Trigonal AsN9 from first principles

This crystal was modelled from SbN9 (R-3) by replacing Sb by As.

VASP relaxed the cell in HSE06+D3, with PBE PAW potentials (N, As), a 520 eV cutoff, Gaussian smearing of 0.02 eV, 25% exact exchange screened at 0.2 1/Å, and energies, forces and stresses corrected to twice the k-points along each axis by r2SCAN's change. That geometry also served for r2SCAN+rVV10 (VASP) and MVS (VASP). A copy was also relaxed with r2SCAN+D3(BJ) (VASP).

Computing times, on virtual CPUs of a shared Intel Xeon server
Method | k-points | One run
HSE06+D3 (VASP) | 2×2×2 | 6.4 min on 4 CPUs
r2SCAN+D3(BJ) (VASP) | 4×4×4 | 3.2 min on 2 CPUs
r2SCAN+rVV10 (VASP) | 4×4×4 | 9.2 min on 2 CPUs
MVS (VASP) | 4×4×4 | 4.2 min on 2 CPUs
DSH (VASP) | 2×2×2 | 4.2 min on 4 CPUs
HSE06+BSE (VASP) | 4×4×4 | 21 min on 16 CPUs
One run is the wall time to compute the 20-atom cell from scratch, at fixed geometry with those k-points, plus any analysis of its bands, orbitals and charges, which differs between methods. One run of DSH (VASP) leaves out the run for its permittivity. Semilocal runs correct the energies, forces and stresses of HSE06+D3 (VASP) for a coarse k-mesh, and a single run's time leaves them out. The time of a method with +BSE in its name includes its semilocal bands and screening, but not the run whose gap it borrows.

HSE06+D3 (VASP): In tests on layered crystals, this functional mostly had a layer's own lattice within 1%, but put the layers 2 to 3% too far apart. MVS is the meta-GGA “made very simple”, a forerunner of SCAN. The HSE06+D3 k-mesh is coarse, which can put its gap about 0.05 eV off.

Trigonal, R-3 (No. 148, hexagonal axes), with a = 7.419 Å, c = 19.753 Å
N 18f (0.0189, 0.2308, 0.1267), 18f (0.1586, 0.3143, 0.0850), 18f (0.2859, 0.3983, 0.0461)
As 6c (0, 0, 0.1756)

As has 3 N at 1.91 Å.

Property | HSE06+D3 | r2SCAN+D3(BJ) | r2SCAN+rVV10 | MVS
Band gap (eV) | 4.51 | 3.52 | 3.67 | 3.97
Formation energy (eV/atom) | n/a | 0.608 | n/a | n/a
Volume per atom (Å³) | 15.69 | 14.50 | n/a | n/a
Harmonic-mean electron mass (m_e) | 4.025 | 6.317 | 5.817 | 7.110
Harmonic-mean hole mass (m_e) | 2.92 | 3.21 | 3.20 | 3.30

In HSE06+D3 the gap is indirect; the valence edge is mainly N p; the conduction edge is mainly N p and As p. The hybrid DSH in the program VASP disagrees on the band gap, giving 6.16 eV. The machine-learned potential MACE-MPA-0+D3(BJ) has no result, as it relaxes the parent to another structure. Excitons were added by the Bethe-Salpeter equation (HSE06+BSE, in VASP), on r2SCAN bands moved rigidly to the gap of HSE06+D3. In tests, such excitons' binding energies lay 10 to 90% above those of published calculations. The ions are held still. In a polar crystal their screening weakens the real binding, at times severalfold if it is well under 1 eV. HSE06's gap is often 1 to 3 eV too narrow in a wide-gap crystal, and about 1 eV in a thin film, which puts the excitons too low by as much, and an index up to 15% too high. In HSE06+BSE, the lowest direct exciton's binding energy is 2.44 eV and the lowest bright exciton's energy is 3.39 eV. The binding energy counts from the smallest direct gap, and that exciton is dark or weak.

In r2SCAN+D3(BJ) it is unstable against its elements.